Relaxed structures: Ta3Nb2TiC6

In Ta3Nb2TiC6, one C atom in 12 (next to 2 Nb, 3 Ta and 1 Ti) was replaced by B or Si. All runs used one cell of 24 atoms, in which the atoms and the lattice relaxed.

Ta3Nb2TiC6 (P-1), relaxed in HSE06:
{"group": "P-1", "cell": {"a": 3.133, "b": 5.421, "c": 8.286, "alpha": 70.93, "beta": 79.12, "gamma": 89.99}, "sites": [["C", "2i", 0.0815, 0.4162, 0.8367], ["C", "2i", 0.2494, 0.2528, 0.5012], ["C", "2i", 0.4179, 0.086, 0.1641], ["Nb", "2i", 0.166, 0.8322, 0.6673], ["Ta", "1a", 0, 0, 0], ["Ta", "2i", 0.334, 0.6656, 0.3327], ["Ti", "1e", 0.5, 0.5, 0]]}

Ta3Nb2TiC6 (P-1), relaxed in HISS:
{"group": "P-1", "cell": {"a": 3.123, "b": 5.405, "c": 8.261, "alpha": 70.93, "beta": 79.12, "gamma": 89.99}, "sites": [["C", "2i", 0.0815, 0.4162, 0.8369], ["C", "2i", 0.2494, 0.2529, 0.5012], ["C", "2i", 0.4179, 0.086, 0.164], ["Nb", "2i", 0.1661, 0.8322, 0.6673], ["Ta", "1a", 0, 0, 0], ["Ta", "2i", 0.3339, 0.6655, 0.3328], ["Ti", "1e", 0.5, 0.5, 0]]}

B substituting for C (next to 2 Nb, 3 Ta and 1 Ti) in Ta3Nb2TiC6 (P-1), 1 in 12, relaxed in r2SCAN:
24
Lattice="1.8194 -3.1555 -5.1497 -1.8179 -3.1546 5.1497 -6.3731 1.5791 -5.1524" pbc="T T T"
Nb -2.741 -1.572 -7.72
C -1.824 -3.157 -6.411
C -4.568 -1.575 -6.444
Ta -3.646 -3.158 -5.164
Ta -6.369 -1.567 -5.142
Ta -0.915 -1.576 -5.137
Ta -6.371 1.57 -5.142
C -5.479 -3.154 -3.867
C 0.019 -3.156 -3.856
C -2.745 -1.578 -3.896
C -5.47 0.002 -3.865
Nb -1.815 -3.144 -2.583
Nb -4.565 -1.584 -2.566
Ti 0.908 -1.578 -2.574
Ti -7.261 0.001 -2.593
Nb -1.819 -0.008 -2.583
B -0.888 -4.732 -1.298
C -3.639 -3.151 -1.261
C -6.389 -1.579 -1.296
C -0.892 -1.577 -1.278
Ta -5.465 -3.15 -0.017
Ta -2.727 -1.577 0.012
C -1.799 -3.153 1.293
C -4.554 -1.576 1.258

B substituting for C (next to 2 Nb, 3 Ta and 1 Ti) in Ta3Nb2TiC6 (P-1), 1 in 12, relaxed in PBEsol:
24
Lattice="1.8083 -3.1374 -5.1169 -1.8063 -3.1351 5.1161 -6.3341 1.5695 -5.1192" pbc="T T T"
Nb -2.725 -1.564 -7.671
C -1.812 -3.139 -6.375
C -4.542 -1.566 -6.409
Ta -3.628 -3.14 -5.131
Ta -6.327 -1.554 -5.106
Ta -0.911 -1.568 -5.1
Ta -6.33 1.556 -5.105
C -2.729 -1.569 -3.867
C -5.447 -3.135 -3.838
C 0.02 -3.137 -3.825
C -5.438 0.002 -3.834
Nb -1.806 -3.12 -2.572
Nb -4.536 -1.573 -2.55
Ti 0.901 -1.569 -2.558
Ti -7.212 0.002 -2.579
Nb -1.81 -0.013 -2.571
B -0.881 -4.704 -1.295
C -3.615 -3.132 -1.258
C -6.353 -1.569 -1.294
C -0.885 -1.568 -1.276
Ta -5.433 -3.131 -0.017
Ta -2.705 -1.567 0.013
C -1.787 -3.135 1.291
C -4.525 -1.566 1.255

B substituting for C (next to 2 Nb, 3 Ta and 1 Ti) in Ta3Nb2TiC6 (P-1), 1 in 12, relaxed in HSE06:
24
Lattice="1.8118 -3.1412 -5.126 -1.8099 -3.1399 5.1258 -6.3455 1.5721 -5.1283" pbc="T T T"
Nb -2.727 -1.565 -7.684
C -1.815 -3.142 -6.387
C -4.55 -1.567 -6.422
Ta -3.628 -3.144 -5.139
Ta -6.34 -1.558 -5.117
Ta -0.914 -1.57 -5.113
Ta -6.342 1.561 -5.117
C -2.733 -1.571 -3.872
C -5.456 -3.139 -3.842
C 0.021 -3.141 -3.83
C -5.448 0.003 -3.839
Nb -1.811 -3.127 -2.573
Nb -4.542 -1.575 -2.554
Ti 0.904 -1.571 -2.562
Ti -7.228 0.002 -2.582
Nb -1.815 -0.01 -2.573
B -0.884 -4.71 -1.298
C -3.623 -3.137 -1.261
C -6.363 -1.572 -1.298
C -0.887 -1.57 -1.28
Ta -5.439 -3.135 -0.015
Ta -2.716 -1.57 0.01
C -1.79 -3.139 1.295
C -4.534 -1.568 1.259

B substituting for C (next to 2 Nb, 3 Ta and 1 Ti) in Ta3Nb2TiC6 (P-1), 1 in 12, relaxed in HISS:
24
Lattice="1.8062 -3.1312 -5.1109 -1.8049 -3.131 5.1112 -6.3256 1.5671 -5.1131" pbc="T T T"
Nb -2.718 -1.559 -7.66
C -1.81 -3.133 -6.368
C -4.536 -1.562 -6.403
Ta -3.616 -3.134 -5.123
Ta -6.321 -1.555 -5.103
Ta -0.909 -1.565 -5.1
Ta -6.323 1.558 -5.103
C -2.724 -1.566 -3.861
C -5.44 -3.13 -3.83
C 0.021 -3.132 -3.819
C -5.431 0.002 -3.828
Nb -1.804 -3.12 -2.563
Ti 0.902 -1.565 -2.554
Ti -7.208 0.001 -2.573
Nb -1.808 -0.008 -2.564
Nb -4.53 -1.571 -2.547
B -0.881 -4.696 -1.295
C -3.612 -3.128 -1.257
C -6.343 -1.568 -1.293
C -0.884 -1.565 -1.276
Ta -5.422 -3.125 -0.014
Ta -2.71 -1.566 0.008
C -1.784 -3.129 1.292
C -4.521 -1.564 1.255

Si substituting for C (next to 2 Nb, 3 Ta and 1 Ti) in Ta3Nb2TiC6 (P-1), 1 in 12, relaxed in r2SCAN:
24
Lattice="1.8281 -3.1944 -5.2092 -1.8317 -3.1971 5.2096 -6.4391 1.5946 -5.222" pbc="T T T"
Nb -2.775 -1.594 -7.818
C -1.855 -3.206 -6.482
C -4.617 -1.593 -6.526
Ta -3.68 -3.193 -5.221
Ta -1.021 -1.599 -5.137
Ta -6.385 -1.514 -5.126
Ta -6.389 1.508 -5.123
C -2.847 -1.603 -3.995
C -5.54 -3.203 -3.91
C 0.013 -3.194 -3.904
C -5.477 0.002 -3.895
Nb -1.909 -3.065 -2.696
Nb -1.924 -0.132 -2.695
Ti -7.203 0.006 -2.686
Nb -4.608 -1.607 -2.604
Ti 0.899 -1.605 -2.604
Si -0.884 -4.797 -1.371
C -3.679 -3.19 -1.275
C -6.445 -1.606 -1.307
C -0.904 -1.597 -1.276
Ta -5.513 -3.205 -0.026
Ta -2.753 -1.595 0.019
C -1.819 -3.197 1.305
C -4.601 -1.599 1.262

Si substituting for C (next to 2 Nb, 3 Ta and 1 Ti) in Ta3Nb2TiC6 (P-1), 1 in 12, relaxed in PBEsol:
24
Lattice="1.8175 -3.1742 -5.1758 -1.8207 -3.1769 5.1763 -6.3982 1.5851 -5.1876" pbc="T T T"
Nb -2.756 -1.583 -7.764
C -4.591 -1.584 -6.488
C -1.841 -3.184 -6.445
Ta -3.664 -3.176 -5.19
Ta -1.014 -1.59 -5.104
Ta -6.342 -1.5 -5.087
Ta -6.347 1.495 -5.084
C -2.83 -1.593 -3.962
C -5.507 -3.181 -3.88
C 0.012 -3.174 -3.871
C -5.435 0.002 -3.862
Nb -1.901 -3.051 -2.683
Nb -1.915 -0.126 -2.682
Ti -7.151 0.006 -2.674
Nb -4.581 -1.597 -2.584
Ti 0.892 -1.595 -2.587
Si -0.869 -4.766 -1.366
C -3.653 -3.17 -1.271
C -6.41 -1.594 -1.305
C -0.9 -1.587 -1.277
Ta -5.481 -3.181 -0.027
Ta -2.729 -1.584 0.019
C -1.808 -3.177 1.305
C -4.571 -1.588 1.261

Si substituting for C (next to 2 Nb, 3 Ta and 1 Ti) in Ta3Nb2TiC6 (P-1), 1 in 12, relaxed in HSE06:
24
Lattice="1.8198 -3.1818 -5.1844 -1.8237 -3.1834 5.184 -6.4084 1.587 -5.1958" pbc="T T T"
C -1.844 -3.194 -6.456
C -4.598 -1.588 -6.504
Ta -3.661 -3.176 -5.19
Ta -3.662 -0.013 -5.206
Ta -1.019 -1.591 -5.113
Ta -6.356 -1.512 -5.102
Ta -6.359 1.506 -5.098
C -2.837 -1.597 -3.975
C -5.516 -3.192 -3.884
C 0.015 -3.181 -3.875
C -5.453 0.002 -3.87
Nb -1.906 -3.042 -2.686
Nb -1.919 -0.145 -2.684
Ti -7.162 0.005 -2.669
Nb -4.578 -4.772 -2.594
Nb -4.58 -1.603 -2.593
Ti 0.897 -1.599 -2.591
Si -0.883 -4.778 -1.379
C -3.659 -3.177 -1.274
C -6.417 -1.599 -1.309
C -0.897 -1.59 -1.276
Ta -2.747 -1.589 0.017
C -1.808 -3.184 1.31
C -4.578 -1.593 1.264

Si substituting for C (next to 2 Nb, 3 Ta and 1 Ti) in Ta3Nb2TiC6 (P-1), 1 in 12, relaxed in HISS:
24
Lattice="1.8142 -3.1723 -5.1678 -1.818 -3.1739 5.1675 -6.3884 1.5825 -5.1793" pbc="T T T"
C -4.584 -1.583 -6.484
C -1.839 -3.185 -6.434
Ta -3.649 -3.165 -5.172
Ta -3.65 -0.014 -5.187
Ta -1.013 -1.587 -5.1
Ta -6.339 -1.509 -5.089
Ta -6.341 1.504 -5.084
C -2.827 -1.592 -3.965
C -5.499 -3.182 -3.87
C 0.015 -3.172 -3.863
C -5.439 0.003 -3.858
Nb -1.898 -3.03 -2.674
Nb -1.91 -0.149 -2.672
Ti -7.141 0.005 -2.659
Nb -4.562 -4.756 -2.585
Nb -4.565 -1.599 -2.584
Ti 0.897 -1.594 -2.581
Si -0.88 -4.763 -1.378
C -3.647 -3.167 -1.268
C -6.398 -1.595 -1.305
C -0.892 -1.586 -1.27
Ta -2.742 -1.585 0.016
C -1.802 -3.175 1.306
C -4.565 -1.587 1.259
